Relaxed structures: SiC

In SiC, a fraction x of the Si atoms was replaced by Ge. Every composition used one cell of 8 atoms with 4 of these sites, and the atoms and the lattice relaxed.

Si3GeC4 (P-43m), relaxed in LDA (GPAW):
{"group": "P-43m", "cell": {"a": 4.389}, "sites": [["C", "4e", 0.257, 0.257, 0.257], ["Ge", "1a", 0, 0, 0], ["Si", "3c", 0, 0.5, 0.5]]}

SiGe3C4 (P-43m), relaxed in LDA (GPAW):
{"group": "P-43m", "cell": {"a": 4.493}, "sites": [["C", "4e", 0.2571, 0.2571, 0.7429], ["Ge", "3d", 0, 0, 0.5], ["Si", "1b", 0.5, 0.5, 0.5]]}
